Relaxed structures: LaYLu2O6

In LaYLu2O6, every La atom was replaced by Al, Sc or Ce. Each began in the structure of LaYLu2O6, and the atoms and the lattice relaxed within its symmetry.

LaYLu2O6 (R32), unstable to distortion according to a learned potential, relaxed in PBEsol (VASP):
{"group": "R32", "cell": {"a": 5.833, "c": 14.127}, "sites": [["La", "3b", 0, 0, 0.5], ["Lu", "6c", 0, 0, 0.251], ["O", "9d", 0, 0.3722, 0], ["O", "9e", 0, 0.6072, 0.5], ["Y", "3a", 0, 0, 0]]}
